Relaxed structures from a DFT study of C on Y's site in Y3Al5O12 (Ia-3d)

They can include metastable forms and reference structures, such as a clean host or a free molecule. Learned potentials proposed many of the starting structures, and made any amorphous part.

A periodic cell (Al40CO96Y23, charge +1), relaxed in r2SCAN:
160
Lattice="0 0 -12.0104 0 12.0104 0 12.0104 0 0" pbc="T T T"
Al 0.054 0 -12.002
Al 6.016 0.003 -11.987
Al 9.009 1.512 -12.008
Al 2.998 4.488 -11.98
Al 0.009 6.016 -12.009
Al 6.014 6.014 -12.002
Y 3.009 7.501 -11.992
Al 9.018 7.532 -12.008
Y 2.992 1.449 -11.905
O 0.608 7.794 -11.665
O 5.458 1.798 -11.629
O 6.652 4.23 -11.645
O 11.396 10.226 -11.639
O 1.797 11.633 -11.589
O 7.819 0.364 -11.37
O 4.228 5.62 -11.398
O 10.226 6.386 -11.41
O 9.592 2.664 -10.796
O 8.438 8.672 -10.781
O 3.619 9.377 -10.794
O 2.368 3.38 -10.713
Y 12.006 2.968 -10.572
Al 6.084 3.004 -10.515
Al 0.017 9.01 -10.521
Y 6 9.033 -10.502
O 11.575 0.749 -10.391
O 0.369 5.402 -10.228
O 6.396 6.622 -10.213
O 5.623 11.414 -10.196
O 3.456 1.327 -9.615
O 8.656 4.806 -9.582
O 2.668 7.188 -9.605
O 9.482 10.825 -9.554
O 7.262 2.391 -9.352
O 4.911 3.692 -9.386
O 10.807 8.382 -9.379
O 1.216 9.46 -9.357
Al 10.564 0.139 -9.174
Al 3.252 3.044 -9.076
Al 4.414 0.002 -8.99
Al 9.014 3.014 -9.015
Al 1.527 5.975 -9.028
Al 7.526 6.032 -8.99
Y 10.519 6.035 -9.044
Y 4.533 6.06 -9.008
Al 9.05 9.031 -9
Al 2.993 9.07 -9.013
Y 7.492 12.008 -8.995
O 10.832 3.614 -8.667
O 4.81 8.398 -8.631
O 7.257 9.634 -8.624
O 9.448 1.241 -8.379
O 2.625 4.717 -8.415
O 8.659 7.247 -8.379
O 0.981 1.945 -8.342
O 3.431 10.746 -8.293
O 0.027 11.921 -7.923
O 5.624 0.618 -7.787
C 0.959 0.794 -7.768
O 6.407 5.417 -7.769
O 0.397 6.573 -7.79
Y 0.097 8.874 -7.561
Y 6.069 3.034 -7.495
Al 6.021 9.018 -7.508
Al 11.796 3.054 -7.367
O 3.65 2.678 -7.25
O 8.439 3.377 -7.201
O 2.391 8.597 -7.19
O 9.694 9.43 -7.22
O 1.77 0.556 -6.772
O 10.241 5.629 -6.608
O 4.226 6.368 -6.609
O 7.779 11.659 -6.618
O 0.591 4.205 -6.362
O 6.623 7.801 -6.372
O 5.427 10.22 -6.353
O 11.36 1.771 -6.239
Y 3.07 10.453 -6.077
Al 5.995 0 -6.022
Al 3.135 1.601 -5.992
Y 3.024 4.53 -5.993
Al 9.008 4.53 -5.981
Al 0.006 6.012 -5.989
Al 6.021 6.02 -5.997
Al 3.019 7.49 -5.983
Y 9.022 7.518 -6.008
Al 8.964 10.501 -6.025
Y 8.931 1.518 -5.947
O 0.542 10.306 -5.719
Al 11.849 11.994 -5.715
O 6.593 1.801 -5.627
O 5.405 4.226 -5.631
O 11.441 7.794 -5.641
O 4.171 0.346 -5.437
O 7.803 5.659 -5.386
O 1.8 6.354 -5.391
O 10.153 11.639 -5.391
O 2.401 2.636 -4.804
O 9.613 3.396 -4.773
O 3.631 8.649 -4.803
O 8.389 9.375 -4.806
Al 6.004 3.023 -4.486
Y 6.016 9.011 -4.495
Al 12.009 9.04 -4.528
Y 12.008 3.063 -4.433
O 0.387 0.612 -4.156
O 11.648 5.404 -4.213
O 5.639 6.615 -4.214
O 6.358 11.439 -4.223
O 8.633 1.233 -3.603
O 3.381 4.78 -3.597
O 9.391 7.235 -3.618
O 2.628 10.794 -3.619
O 4.786 2.395 -3.376
O 7.221 3.623 -3.365
O 1.221 8.429 -3.413
O 10.795 9.642 -3.4
Al 7.496 0.012 -3.003
Al 3.014 2.996 -2.964
Al 8.998 3.026 -2.985
Y 1.514 6.019 -2.984
Al 4.512 6.001 -2.996
Y 7.51 6.026 -2.985
Al 10.515 6.024 -2.999
Al 3.011 9.015 -3.005
Al 9.015 9.016 -3.01
Y 4.504 11.997 -2.953
Y 10.479 0.025 -2.887
Al 1.521 11.99 -2.943
O 10.795 2.422 -2.623
O 1.226 3.627 -2.635
O 7.23 8.412 -2.631
O 4.803 9.614 -2.631
O 2.645 1.213 -2.405
O 9.382 4.81 -2.39
O 3.374 7.22 -2.418
O 8.631 10.801 -2.408
O 6.389 0.614 -1.776
O 5.641 5.405 -1.778
O 11.655 6.611 -1.79
O 0.337 11.384 -1.798
Al 0.013 3.026 -1.502
Y 5.994 3.004 -1.487
Y 0.016 9.022 -1.509
Al 6.016 9.016 -1.489
O 8.405 2.643 -1.214
O 3.599 3.347 -1.173
O 9.624 8.653 -1.227
O 2.419 9.352 -1.23
O 10.207 0.381 -0.643
O 1.792 5.62 -0.595
O 7.799 6.403 -0.599
O 4.256 11.634 -0.598
O 0.648 1.82 -0.415
O 11.404 4.216 -0.357
O 5.404 7.798 -0.36
O 6.634 10.228 -0.358
Y 9.002 4.524 -0.008
Al 3.017 10.499 -0.015
Y 9.027 10.518 0

A periodic cell (Al40CO96Y23, charge -1), relaxed in r2SCAN:
160
Lattice="0 0 -12.0104 0 12.0104 0 12.0104 0 0" pbc="T T T"
Al 3.009 4.466 -11.995
Y 9.013 4.496 -12.002
Al 5.996 5.994 -12.009
Al 12.006 5.979 -12.002
Al 8.994 7.502 -12.005
Y 9.029 10.508 -12.004
Al 0.002 11.996 -11.983
O 0.595 7.766 -11.677
O 11.38 10.191 -11.652
O 5.365 1.75 -11.599
O 6.581 4.202 -11.625
O 1.778 11.622 -11.613
O 7.798 0.365 -11.416
O 4.221 5.609 -11.397
O 10.211 6.373 -11.405
O 9.568 2.652 -10.802
O 2.455 3.3 -10.782
O 8.384 8.638 -10.794
O 3.595 9.373 -10.803
Y 12.008 2.883 -10.468
Al 5.993 2.978 -10.497
Y 6.013 8.998 -10.527
Al 11.985 8.965 -10.524
O 11.524 0.674 -10.342
O 0.375 5.408 -10.224
O 6.364 6.614 -10.214
O 5.683 11.382 -10.232
O 8.624 4.793 -9.619
O 2.673 7.164 -9.639
O 9.421 10.796 -9.605
O 3.223 0.987 -9.455
O 7.215 2.389 -9.366
O 4.751 3.517 -9.356
O 10.754 8.386 -9.39
O 1.206 9.382 -9.398
Al 2.919 8.927 -9.069
Al 10.651 -0.001 -9.008
Al 9.01 3 -9.01
Al 1.492 6.006 -9.007
Y 4.511 6.006 -9.006
Al 7.507 6.004 -9.007
Y 10.515 6.005 -9.007
Al 9.01 9.009 -9.004
C 2.338 12.006 -9.011
Al 4.659 12.008 -9.007
Y 7.617 12.009 -9.008
Al 2.919 3.086 -8.945
O 4.751 8.493 -8.658
O 1.207 2.626 -8.617
O 10.754 3.624 -8.624
O 7.216 9.62 -8.648
O 3.223 11.015 -8.565
O 9.421 1.213 -8.41
O 2.672 4.848 -8.375
O 8.624 7.215 -8.394
O 5.682 0.626 -7.782
O 6.364 5.394 -7.799
O 0.375 6.602 -7.791
O 11.524 11.335 -7.674
Y 6.012 3.01 -7.487
Al 11.986 3.044 -7.49
Al 5.993 9.031 -7.517
Y 12.008 9.127 -7.546
O 3.594 2.636 -7.212
O 8.384 3.371 -7.22
O 2.455 8.71 -7.231
O 9.568 9.357 -7.212
O 10.211 5.636 -6.608
O 4.221 6.401 -6.617
O 7.798 11.644 -6.6
O 1.778 0.386 -6.403
O 11.381 1.818 -6.362
O 6.581 7.807 -6.389
O 5.365 10.259 -6.414
O 0.595 4.243 -6.338
Al 0.002 0.013 -6.032
Al 6.015 0.01 -5.987
Al 2.997 1.524 -5.969
Y 9.03 1.501 -6.011
Y 2.994 4.529 -5.996
Al 8.994 4.506 -6.009
Al 5.996 6.015 -6.005
Al 12.006 6.03 -6.012
Al 3.009 7.543 -6.019
Y 9.012 7.514 -6.011
Al 9.021 10.513 -5.998
Y 2.918 10.56 -5.931
O 11.386 7.8 -5.657
O 6.607 1.797 -5.624
O 5.391 4.227 -5.629
O 0.616 10.216 -5.585
O 4.237 0.391 -5.391
O 7.776 5.642 -5.41
O 1.795 6.407 -5.409
O 10.203 11.65 -5.345
O 2.408 2.678 -4.772
O 9.594 3.382 -4.788
O 3.603 8.649 -4.777
O 8.387 9.377 -4.79
Al 5.998 3.01 -4.496
Y 12.005 3 -4.493
Y 5.996 9.017 -4.516
Al 11.993 8.987 -4.506
O 0.328 0.642 -4.183
O 11.637 5.422 -4.218
O 5.628 6.615 -4.218
O 6.371 11.398 -4.215
O 8.619 1.226 -3.601
O 3.368 4.8 -3.607
O 9.363 7.213 -3.608
O 2.626 10.797 -3.589
O 4.789 2.4 -3.363
O 7.204 3.618 -3.359
O 1.208 8.385 -3.377
O 10.774 9.581 -3.374
Al 1.47 -0.001 -3.002
Y 4.498 0 -3.001
Al 7.506 -0.001 -3.001
Y 10.496 0 -3.002
Al 2.997 3.015 -3.003
Al 8.995 3.005 -3
Y 1.49 6.004 -3.002
Al 4.502 6.004 -3.002
Y 7.499 6.004 -3.002
Al 10.5 6.004 -3.002
Al 2.997 8.992 -3.001
Al 8.995 9.003 -3.004
O 10.775 2.428 -2.629
O 1.208 3.623 -2.627
O 7.204 8.391 -2.644
O 4.789 9.609 -2.639
O 2.626 1.212 -2.414
O 9.362 4.795 -2.396
O 3.368 7.208 -2.397
O 8.619 10.783 -2.402
O 6.371 0.612 -1.789
O 5.629 5.393 -1.786
O 11.637 6.586 -1.786
O 0.327 11.367 -1.821
Y 5.996 2.992 -1.487
Al 11.994 3.022 -1.498
Al 5.998 8.998 -1.507
Y 12.005 9.009 -1.511
O 8.387 2.633 -1.213
O 3.603 3.36 -1.226
O 9.594 8.627 -1.216
O 2.408 9.33 -1.232
O 10.203 0.359 -0.659
O 1.795 5.601 -0.596
O 7.776 6.367 -0.594
O 4.238 11.619 -0.612
O 0.616 1.793 -0.418
O 5.391 7.782 -0.375
O 6.607 10.211 -0.38
O 11.387 4.208 -0.346
Y 2.919 1.449 -0.071
Al 9.021 1.496 -0.006
Y 2.993 7.48 -0.008
Al 2.997 10.485 -0.036
Al 6.015 11.998 -0.016

A periodic cell (Al40CO96Y23, charge -3), relaxed in r2SCAN:
160
Lattice="0 0 -12.0104 0 12.0104 0 12.0104 0 0" pbc="T T T"
Al 5.979 0.008 -11.989
Al 9.015 1.481 -12.005
Y 9.038 4.48 -11.99
Al 0.008 5.979 -11.993
Al 6.017 6.004 -12.005
Y 2.992 7.51 -11.993
Al 9.002 7.497 -12.003
Y 9.013 10.509 -11.987
Al 11.988 11.983 -12.001
Y 2.869 1.484 -11.941
O 0.593 7.778 -11.68
O 11.355 10.181 -11.657
O 5.413 1.79 -11.617
O 6.607 4.215 -11.63
O 1.739 11.568 -11.632
O 7.786 0.357 -11.393
O 4.244 5.651 -11.422
O 10.217 6.369 -11.402
O 9.537 2.646 -10.802
O 2.457 3.472 -10.763
O 8.38 8.625 -10.796
O 3.63 9.379 -10.808
Y 0.141 2.767 -10.466
Al 6.011 3 -10.495
Y 5.985 9.022 -10.498
Al 11.997 8.978 -10.521
O 11.354 0.635 -10.405
O 0.391 5.454 -10.218
O 6.395 6.599 -10.222
O 5.592 11.425 -10.206
C 1.866 0.893 -9.704
O 3.335 1.228 -9.617
O 8.643 4.785 -9.603
O 2.682 7.201 -9.644
O 9.358 10.776 -9.592
O 7.212 2.395 -9.352
O 4.803 3.615 -9.359
O 10.759 8.393 -9.39
O 1.215 9.393 -9.392
Y 7.507 0 -9.009
Al 9.03 2.979 -9.016
Al 3.009 3.128 -8.972
Al 1.516 6.039 -9.003
Y 4.521 6.042 -8.995
Al 7.519 5.996 -9
Y 10.537 5.983 -9.015
Al 2.969 9.035 -9.002
Al 8.999 9.004 -9.004
Al 4.418 11.945 -8.956
Al 10.581 11.988 -9.011
O 10.795 3.583 -8.641
O 4.809 8.345 -8.636
O 7.197 9.611 -8.642
O 1.3 2.646 -8.547
O 9.376 1.199 -8.398
O 8.637 7.21 -8.394
O 2.689 4.88 -8.343
O 3.501 10.656 -8.302
O 5.605 0.605 -7.793
O 6.384 5.403 -7.779
O 0.369 6.582 -7.781
O 11.502 11.333 -7.694
Y 0.016 9.117 -7.553
Y 6.003 2.994 -7.495
Al 12.005 3.035 -7.483
Al 5.991 9.008 -7.502
O 3.64 2.654 -7.204
O 8.4 3.369 -7.219
O 2.378 8.602 -7.203
O 9.556 9.352 -7.211
O 10.214 5.627 -6.608
O 4.233 6.389 -6.564
O 7.785 11.649 -6.608
O 1.776 0.387 -6.393
O 11.385 1.806 -6.373
O 6.607 7.79 -6.369
O 0.59 4.238 -6.327
O 5.444 10.219 -6.345
Al 0.013 -0.001 -6.05
Y 2.959 10.551 -6.087
Al 5.997 0.001 -5.998
Al 3.003 1.518 -5.988
Y 9.029 1.49 -6.023
Y 3.004 4.518 -5.99
Al 9.002 4.497 -6.005
Al 6.01 6.009 -5.993
Al 12.006 6.021 -6.004
Al 3.002 7.519 -5.981
Y 9.015 7.509 -6.014
Al 9.002 10.511 -6.007
O 11.39 7.792 -5.651
O 6.616 1.793 -5.63
O 5.412 4.221 -5.618
O 0.606 10.215 -5.604
O 4.24 0.389 -5.396
O 7.791 5.63 -5.393
O 1.79 6.38 -5.377
O 10.193 11.641 -5.357
O 2.413 2.674 -4.777
O 9.593 3.369 -4.788
O 3.614 8.657 -4.782
O 8.39 9.373 -4.788
Al 6.006 2.998 -4.492
Y 12.008 2.982 -4.498
Y 5.995 9.019 -4.5
Al 12 8.992 -4.514
O 0.316 0.637 -4.186
O 11.63 5.415 -4.212
O 5.645 6.607 -4.203
O 6.363 11.412 -4.202
O 8.613 1.22 -3.596
O 3.376 4.795 -3.596
O 9.363 7.21 -3.603
O 2.625 10.795 -3.572
O 4.791 2.398 -3.362
O 7.211 3.611 -3.358
O 1.207 8.388 -3.379
O 10.773 9.573 -3.38
Y 4.473 0.007 -2.986
Al 7.491 0.001 -2.989
Al 2.994 3.002 -2.987
Al 8.994 2.996 -2.995
Y 1.496 6.006 -2.995
Al 4.507 6.004 -2.995
Y 7.505 5.998 -2.991
Al 10.501 6.002 -2.998
Al 3.001 9.011 -3.012
Al 8.995 9.001 -3.002
Al 1.468 12.008 -3.006
Y 10.492 12 -3.013
O 10.771 2.434 -2.638
O 1.201 3.627 -2.632
O 7.213 8.392 -2.625
O 4.797 9.614 -2.625
O 2.608 1.222 -2.436
O 9.368 4.789 -2.393
O 3.377 7.217 -2.409
O 8.605 10.773 -2.41
O 6.366 0.611 -1.775
O 5.638 5.397 -1.783
O 11.633 6.588 -1.784
O 0.315 11.347 -1.836
Y 5.984 2.981 -1.476
Al 11.985 3.025 -1.501
Al 6.008 9.013 -1.492
Y 12.008 9.01 -1.506
O 8.394 2.625 -1.211
O 3.601 3.375 -1.22
O 9.592 8.627 -1.215
O 2.418 9.331 -1.232
O 10.165 0.342 -0.709
O 1.801 5.637 -0.62
O 7.795 6.362 -0.606
O 4.227 11.638 -0.606
O 0.577 1.761 -0.467
O 5.417 7.793 -0.365
O 6.602 10.227 -0.356
O 11.414 4.206 -0.333
Al 3.031 4.52 -0.014
Al 3.01 10.492 -0.031

A periodic cell (Al40CO96Y23, charge -2, atomic moments summing to 0.6 μB), relaxed in r2SCAN:
160
Lattice="0 0 -12.0104 0 12.0104 0 12.0104 0 0" pbc="T T T"
Al 5.982 0.003 -12
Y 9.026 4.486 -11.997
Al 0.007 5.98 -11.995
Al 6.011 5.997 -12.007
Y 2.994 7.5 -11.998
Al 9.003 7.497 -12.007
Y 9.013 10.506 -11.999
Al 11.986 11.981 -12.003
O 0.593 7.774 -11.68
O 11.365 10.188 -11.661
O 5.368 1.781 -11.616
O 6.599 4.205 -11.632
O 1.756 11.588 -11.648
O 7.78 0.365 -11.401
O 4.236 5.633 -11.41
O 10.218 6.365 -11.405
O 9.558 2.646 -10.805
O 2.47 3.384 -10.772
O 8.381 8.627 -10.802
O 3.632 9.38 -10.814
Y 0.068 2.81 -10.471
Al 5.995 2.993 -10.5
Y 5.994 9.006 -10.508
Al 11.996 8.979 -10.525
O 11.398 0.648 -10.388
O 0.393 5.433 -10.218
O 6.391 6.598 -10.225
O 5.6 11.419 -10.211
C 1.974 0.898 -9.674
O 2.68 7.209 -9.651
O 8.642 4.784 -9.609
O 9.367 10.783 -9.605
O 3.283 1.126 -9.544
O 7.206 2.397 -9.363
O 4.78 3.59 -9.36
O 10.758 8.392 -9.397
O 1.214 9.41 -9.402
Y 7.528 0.003 -9.012
Al 9.02 2.984 -9.016
Al 7.518 5.994 -9.004
Y 10.528 5.997 -9.015
Al 1.506 6.061 -9.008
Y 4.527 6.064 -8.992
Al 2.963 9.027 -9.01
Al 9.001 9.007 -9.01
Al 10.584 11.992 -9.017
Al 2.99 3.198 -8.947
Al 4.48 11.875 -8.924
O 1.29 2.645 -8.566
O 10.793 3.587 -8.647
O 4.81 8.353 -8.641
O 7.2 9.616 -8.649
O 9.38 1.203 -8.408
O 2.679 4.905 -8.35
O 8.633 7.212 -8.399
O 3.469 10.655 -8.309
O 5.616 0.605 -7.792
O 6.381 5.397 -7.786
O 0.361 6.596 -7.786
O 11.525 11.347 -7.711
Y 0.014 9.118 -7.556
Y 6.01 2.999 -7.494
Al 12.002 3.042 -7.482
Al 5.999 9.005 -7.505
O 3.621 2.662 -7.218
O 8.399 3.37 -7.224
O 2.377 8.599 -7.209
O 9.562 9.356 -7.218
O 10.216 5.626 -6.613
O 4.234 6.39 -6.57
O 7.791 11.65 -6.612
O 1.778 0.394 -6.428
O 11.386 1.812 -6.376
O 6.609 7.788 -6.373
O 5.443 10.221 -6.356
O 0.598 4.241 -6.334
Al 0.015 0.005 -6.055
Y 2.952 10.545 -6.08
Al 6.007 -0.001 -5.998
Al 3.004 1.519 -5.995
Y 9.029 1.492 -6.023
Y 3.006 4.526 -5.975
Al 9.002 4.499 -6.008
Al 6.011 6.008 -5.994
Al 12.006 6.025 -6.007
Al 3.002 7.52 -5.984
Y 9.017 7.51 -6.014
Al 9.008 10.512 -6.01
O 11.39 7.795 -5.653
O 6.615 1.793 -5.635
O 5.407 4.219 -5.622
O 0.609 10.221 -5.608
O 4.242 0.39 -5.402
O 7.791 5.629 -5.396
O 1.791 6.381 -5.378
O 10.2 11.645 -5.365
O 2.417 2.669 -4.779
O 9.597 3.37 -4.789
O 3.614 8.657 -4.785
O 8.393 9.375 -4.792
Al 6.008 2.998 -4.496
Y 12.006 2.989 -4.499
Y 5.999 9.013 -4.506
Al 12 8.996 -4.518
O 0.324 0.641 -4.195
O 11.632 5.414 -4.215
O 5.644 6.607 -4.205
O 6.371 11.411 -4.206
O 8.617 1.221 -3.598
O 3.377 4.795 -3.601
O 9.364 7.21 -3.604
O 2.628 10.798 -3.58
O 4.792 2.398 -3.365
O 7.212 3.61 -3.361
O 1.207 8.389 -3.382
O 10.776 9.58 -3.381
Al 7.498 0.001 -2.99
Al 2.998 3.01 -3.005
Al 8.998 2.997 -2.999
Y 1.494 6.007 -2.999
Al 4.507 6.005 -2.996
Y 7.506 5.999 -2.994
Al 10.501 6.001 -3.001
Al 3 9.008 -3.016
Al 8.997 9.002 -3.006
Al 1.469 12.004 -3.016
Y 4.487 12.006 -3.014
Y 10.493 12 -3.02
O 10.776 2.43 -2.634
O 1.206 3.622 -2.633
O 7.214 8.391 -2.629
O 4.796 9.615 -2.63
O 2.613 1.219 -2.424
O 9.37 4.788 -2.393
O 3.374 7.213 -2.409
O 8.611 10.775 -2.405
O 6.365 0.613 -1.779
O 5.635 5.39 -1.783
O 11.637 6.579 -1.784
O 0.318 11.36 -1.837
Y 6 2.986 -1.487
Al 11.99 3.024 -1.502
Al 6.005 9.007 -1.497
Y 12.006 9.007 -1.512
O 8.391 2.627 -1.212
O 3.598 3.367 -1.228
O 9.597 8.625 -1.218
O 2.413 9.328 -1.236
O 10.176 0.349 -0.695
O 1.8 5.619 -0.608
O 7.791 6.36 -0.604
O 4.223 11.642 -0.619
O 0.599 1.776 -0.439
O 5.41 7.784 -0.372
O 6.595 10.225 -0.361
O 11.41 4.197 -0.326
Y 2.896 1.469 -0.066
Al 9.014 1.485 0
Al 3.025 4.499 -0.001
Al 3.011 10.484 -0.039

A periodic cell (Al40CO96Y23, atomic moments summing to 0.7 μB), relaxed in r2SCAN:
160
Lattice="0 0 -12.0104 0 12.0104 0 12.0104 0 0" pbc="T T T"
Al 5.969 0.005 -11.989
Al 9.002 1.496 -12.001
Al 3.004 4.469 -11.978
Y 9.009 4.507 -12.009
Al 0 5.995 -12.008
Al 6.005 5.996 -12.004
Y 2.995 7.495 -12.001
Y 9.014 10.516 -11.989
Al 0.01 12.002 -11.961
O 0.591 7.774 -11.674
O 5.331 1.785 -11.601
O 6.621 4.2 -11.639
O 11.394 10.217 -11.648
O 1.784 11.649 -11.578
O 7.765 0.38 -11.39
O 4.223 5.605 -11.392
O 10.219 6.373 -11.409
O 9.589 2.652 -10.798
O 8.386 8.641 -10.798
O 3.626 9.369 -10.806
O 2.441 3.293 -10.734
Y 11.98 2.915 -10.541
Al 6.029 2.983 -10.51
Y 5.982 9.005 -10.502
Al 12.005 8.989 -10.526
O 11.563 0.706 -10.292
O 0.378 5.395 -10.229
O 6.386 6.591 -10.223
O 5.542 11.471 -10.198
O 8.662 4.785 -9.589
O 2.674 7.193 -9.639
O 9.387 10.815 -9.612
O 7.231 2.398 -9.362
O 4.823 3.589 -9.379
O 10.762 8.405 -9.394
O 1.22 9.417 -9.396
O 3.083 1.161 -9.108
Y 7.512 0.013 -9.009
Al 10.6 0.009 -9.014
Al 9.025 2.986 -9.007
Al 3.103 3.166 -8.979
Al 1.496 6.04 -9.025
Al 7.521 6.001 -9.002
Y 10.521 6.039 -9.018
Y 4.525 6.06 -8.996
Al 2.968 9.012 -9.014
Al 9 9.027 -9.012
Al 4.431 11.905 -8.892
O 10.85 3.572 -8.653
O 7.196 9.64 -8.652
O 4.81 8.342 -8.635
O 1.303 2.316 -8.464
O 9.391 1.216 -8.398
O 2.623 4.822 -8.402
O 8.632 7.227 -8.402
C 1.905 1.043 -8.347
O 3.473 10.628 -8.288
O 5.596 0.619 -7.768
O 6.386 5.4 -7.782
O 0.368 6.598 -7.799
O 11.535 11.374 -7.689
Y 0.021 9.11 -7.57
Y 6.057 3.046 -7.489
Al 5.999 9.007 -7.506
Al 11.953 3.006 -7.439
O 3.705 2.785 -7.185
O 8.428 3.38 -7.212
O 2.37 8.599 -7.199
O 9.558 9.377 -7.218
O 2.023 0.65 -7.033
O 10.233 5.64 -6.615
O 4.225 6.384 -6.587
O 7.77 11.66 -6.614
O 11.39 1.763 -6.353
O 0.607 4.214 -6.364
O 6.613 7.795 -6.371
O 5.431 10.22 -6.348
Y 3.013 10.484 -6.083
Y 8.97 1.507 -5.995
Al 3.168 1.615 -5.995
Al 9.02 4.52 -5.994
Y 3.019 4.562 -5.951
Al 0.002 6.04 -6.017
Al 6.022 6.021 -5.988
Al 3 7.513 -5.988
Y 9.023 7.521 -6.012
Al 8.956 10.502 -6.009
Al 6.006 12.008 -5.999
Al 11.81 11.957 -5.995
O 11.421 7.835 -5.665
O 6.598 1.804 -5.63
O 5.428 4.247 -5.601
O 0.648 10.3 -5.635
O 4.197 0.356 -5.393
O 7.805 5.646 -5.389
O 1.786 6.381 -5.382
O 10.134 11.633 -5.331
O 2.415 2.64 -4.798
O 9.614 3.375 -4.788
O 3.615 8.663 -4.801
O 8.376 9.374 -4.782
Al 6.016 3.021 -4.484
Y 12.008 3.009 -4.492
Al 0.015 9.04 -4.527
Y 6.01 9.005 -4.492
O 0.392 0.595 -4.293
O 11.638 5.415 -4.231
O 5.642 6.622 -4.2
O 6.367 11.43 -4.205
O 8.618 1.235 -3.595
O 3.375 4.793 -3.603
O 9.377 7.227 -3.606
O 2.639 10.794 -3.603
O 4.786 2.403 -3.376
O 7.222 3.618 -3.35
O 1.215 8.413 -3.392
O 10.793 9.617 -3.392
Al 7.497 0.017 -2.982
Y 10.491 0.003 -2.974
Al 3.003 3.011 -3
Al 9.003 3.008 -2.993
Y 1.495 6.018 -2.997
Al 4.509 6.008 -2.99
Y 7.511 6.015 -2.987
Al 10.509 6.012 -3.011
Al 3.001 9.012 -3.006
Al 9.006 9.014 -3
Al 1.486 11.995 -3.032
Y 4.496 11.987 -2.989
O 1.209 3.618 -2.652
O 10.796 2.4 -2.646
O 7.222 8.406 -2.613
O 4.794 9.609 -2.628
O 2.614 1.218 -2.426
O 9.384 4.793 -2.399
O 3.366 7.216 -2.407
O 8.627 10.802 -2.394
O 6.362 0.622 -1.767
O 5.633 5.388 -1.778
O 11.647 6.59 -1.793
O 0.334 11.406 -1.832
Y 5.997 2.993 -1.489
Al 12.001 3.022 -1.518
Y 0.002 9.022 -1.51
Al 6.002 9.009 -1.485
O 8.402 2.633 -1.208
O 3.582 3.362 -1.217
O 9.613 8.645 -1.215
O 2.401 9.348 -1.224
O 10.203 0.369 -0.626
O 1.79 5.596 -0.586
O 7.791 6.372 -0.603
O 4.214 11.634 -0.627
O 0.611 1.808 -0.414
O 11.393 4.2 -0.355
O 5.4 7.778 -0.365
O 6.584 10.232 -0.343
Y 2.913 1.445 -0.099
Al 9.004 7.512 0
Al 2.992 10.493 -0.006

A periodic cell (Al20CO48Y11, charge -3), relaxed in r2SCAN:
80
Lattice="6.0052 6.0052 -6.0052 6.0052 6.0052 6.0052 6.0052 -6.0052 -6.0052" pbc="T T T"
O 11.441 0.69 -10.329
Al 9.005 -2.986 -9
Al 10.565 0.002 -8.998
Al 9.003 3.022 -8.969
O 13.246 2.595 -8.632
O 9.36 1.221 -8.394
Al 12.024 3.013 -7.501
O 8.443 3.406 -7.123
O 7.779 -0.36 -6.642
O 6.625 -4.235 -6.387
O 11.426 1.779 -6.396
O 12.61 4.211 -6.335
Al 9.007 -1.472 -6.032
Y 9.011 1.495 -6.028
Y 14.994 4.503 -5.995
Al 9.12 4.513 -5.836
O 6.568 1.766 -5.695
O 7.694 5.619 -5.502
O 10.215 -0.36 -5.391
O 13.782 6.364 -5.358
O 8.389 -2.569 -4.814
O 14.42 2.649 -4.779
O 9.726 3.227 -4.77
Y 6.031 -3.108 -4.457
Y 12.011 2.949 -4.483
Al 6.002 2.963 -4.517
O 6.368 -0.57 -4.211
O 12.37 0.596 -4.192
O 11.599 5.383 -4.25
C 8.261 5.624 -4.179
O 9.539 7.418 -3.729
O 8.666 1.155 -3.613
O 15.357 4.8 -3.582
O 4.777 2.405 -3.37
O 7.278 3.375 -3.431
O 13.2 8.415 -3.328
Al 10.23 5.894 -3.153
Al 8.981 -2.995 -3.008
Y 4.502 -0.01 -2.999
Al 7.51 -0.02 -2.996
Y 10.509 -0.02 -3.022
Al 9.026 2.948 -2.959
Y 13.426 6.011 -2.986
O 4.773 -2.401 -2.611
O 10.834 2.276 -2.597
O 13.197 3.608 -2.627
O 8.663 -1.202 -2.369
O 2.627 1.231 -2.405
O 9.598 4.548 -2.227
O 6.376 0.554 -1.781
O 11.54 6.546 -1.834
O 5.519 5.323 -1.715
Y 6.064 3.113 -1.552
Al 11.987 3.004 -1.48
Y 11.96 8.995 -1.508
O 8.359 2.562 -1.189
O 3.576 3.358 -1.21
O 9.617 8.65 -1.195
O 4.219 -0.353 -0.615
O 10.161 0.364 -0.623
O 7.794 6.373 -0.439
O 11.46 4.178 -0.283
Y 8.991 4.525 -0.084
Al 6.035 5.996 -0.056
Al 6 0.006 0.004
Al 11.891 0.037 0.025
Y 3.042 1.557 0.033
Al 11.976 5.979 -0.03
Al 9.009 7.502 0.009
Al 8.986 1.499 0.056
O 5.446 1.814 0.313
O 6.622 4.21 0.393
O 11.383 10.208 0.383
O 10.23 6.375 0.623
O 9.542 2.683 1.228
Al 5.995 2.999 1.502
O 8.627 4.795 2.472
O 4.805 3.662 2.631
Al 7.492 6.008 3.04
O 6.345 5.406 4.25
